Relaxed structures: MoP

Biaxial strain was applied to MoP in the (10-10) plane. Positive strain is tensile. The atoms and the rest of the lattice relaxed, so that the only stress is the imposed one.

MoP (P-6m2), -3% biaxial strain in the (10-10) plane, relaxed in PBE (VASP):
{"group": "Amm2", "cell": {"a": 3.099, "b": 3.144, "c": 5.764}, "sites": [["Mo", "2a", 0, 0, 0.0029], ["P", "2b", 0.5, 0, 0.3304]]}

MoP (P-6m2), -3% biaxial strain in the (10-10) plane, other dimensions held, relaxed in PBE (VASP):
{"group": "Amm2", "cell": {"a": 3.099, "b": 3.144, "c": 5.614}, "sites": [["Mo", "2a", 0, 0, 0.0017], ["P", "2b", 0.5, 0, 0.3317]]}
